Relaxed structures: Ta2Ni

In Ta2Ni, one Ni atom in 8 was replaced by Al, Ge or Au. All runs used one cell of 24 atoms, in which the atoms and the lattice relaxed.

Al substituting for Ni in Ta2Ni (I4/mcm), 1 in 8, relaxed in r2SCAN:
{"group": "I422", "cell": {"a": 8.791, "c": 9.725}, "sites": [["Al", "2a", 0, 0, 0], ["Ni", "2b", 0, 0, 0.5], ["Ni", "4c", 0, 0.5, 0], ["Ni", "4d", 0, 0.5, 0.25], ["Ni", "4e", 0, 0, 0.2533], ["Ta", "16k", 0.0915, 0.2555, 0.8727], ["Ta", "16k", 0.0916, 0.2497, 0.3756]]}

Al substituting for Ni in Ta2Ni (I4/mcm), 1 in 8, relaxed in PBEsol:
{"group": "I422", "cell": {"a": 8.754, "c": 9.654}, "sites": [["Al", "2a", 0, 0, 0], ["Ni", "2b", 0, 0, 0.5], ["Ni", "4c", 0, 0.5, 0], ["Ni", "4d", 0, 0.5, 0.25], ["Ni", "4e", 0, 0, 0.253], ["Ta", "16k", 0.0918, 0.2498, 0.3755], ["Ta", "16k", 0.0919, 0.2556, 0.8725]]}

Al substituting for Ni in Ta2Ni (I4/mcm), 1 in 8, relaxed in HSE06:
{"group": "I422", "cell": {"a": 8.792, "c": 9.717}, "sites": [["Al", "2a", 0, 0, 0], ["Ni", "2b", 0, 0, 0.5], ["Ni", "4c", 0, 0.5, 0], ["Ni", "4d", 0, 0.5, 0.25], ["Ni", "4e", 0, 0, 0.2533], ["Ta", "16k", 0.0914, 0.2559, 0.8728], ["Ta", "16k", 0.0916, 0.2499, 0.3757]]}

Ge substituting for Ni in Ta2Ni (I4/mcm), 1 in 8, relaxed in r2SCAN:
{"group": "I422", "cell": {"a": 8.776, "c": 9.73}, "sites": [["Ge", "2a", 0, 0, 0], ["Ni", "2b", 0, 0, 0.5], ["Ni", "4c", 0, 0.5, 0], ["Ni", "4d", 0, 0.5, 0.25], ["Ni", "4e", 0, 0, 0.2541], ["Ta", "16k", 0.0915, 0.2548, 0.8725], ["Ta", "16k", 0.0915, 0.2503, 0.3756]]}

Ge substituting for Ni in Ta2Ni (I4/mcm), 1 in 8, relaxed in PBEsol:
{"group": "I422", "cell": {"a": 8.738, "c": 9.664}, "sites": [["Ge", "2a", 0, 0, 0], ["Ni", "2b", 0, 0, 0.5], ["Ni", "4c", 0, 0.5, 0], ["Ni", "4d", 0, 0.5, 0.25], ["Ni", "4e", 0, 0, 0.2539], ["Ta", "16k", 0.0918, 0.2504, 0.3755], ["Ta", "16k", 0.0918, 0.2548, 0.8725]]}

Ge substituting for Ni in Ta2Ni (I4/mcm), 1 in 8, relaxed in HSE06:
{"group": "I422", "cell": {"a": 8.779, "c": 9.718}, "sites": [["Ge", "2a", 0, 0, 0], ["Ni", "2b", 0, 0, 0.5], ["Ni", "4c", 0, 0.5, 0], ["Ni", "4d", 0, 0.5, 0.25], ["Ni", "4e", 0, 0, 0.2539], ["Ta", "16k", 0.0914, 0.255, 0.8726], ["Ta", "16k", 0.0916, 0.2507, 0.3758]]}

Au substituting for Ni in Ta2Ni (I4/mcm), 1 in 8, relaxed in r2SCAN:
{"group": "I422", "cell": {"a": 8.828, "c": 9.732}, "sites": [["Au", "2a", 0, 0, 0], ["Ni", "2b", 0, 0, 0.5], ["Ni", "4c", 0, 0.5, 0], ["Ni", "4d", 0, 0.5, 0.25], ["Ni", "4e", 0, 0, 0.2541], ["Ta", "16k", 0.091, 0.2486, 0.3744], ["Ta", "16k", 0.093, 0.2586, 0.8716]]}

Au substituting for Ni in Ta2Ni (I4/mcm), 1 in 8, relaxed in PBEsol:
{"group": "I422", "cell": {"a": 8.786, "c": 9.67}, "sites": [["Au", "2a", 0, 0, 0], ["Ni", "2b", 0, 0, 0.5], ["Ni", "4c", 0, 0.5, 0], ["Ni", "4d", 0, 0.5, 0.25], ["Ni", "4e", 0, 0, 0.2542], ["Ta", "16k", 0.0912, 0.2488, 0.3744], ["Ta", "16k", 0.0933, 0.2585, 0.8715]]}

Au substituting for Ni in Ta2Ni (I4/mcm), 1 in 8, relaxed in HSE06:
{"group": "I422", "cell": {"a": 8.822, "c": 9.735}, "sites": [["Au", "2a", 0, 0, 0], ["Ni", "2b", 0, 0, 0.5], ["Ni", "4c", 0, 0.5, 0], ["Ni", "4d", 0, 0.5, 0.25], ["Ni", "4e", 0, 0, 0.2536], ["Ta", "16k", 0.0909, 0.2486, 0.3742], ["Ta", "16k", 0.0928, 0.2585, 0.8717]]}
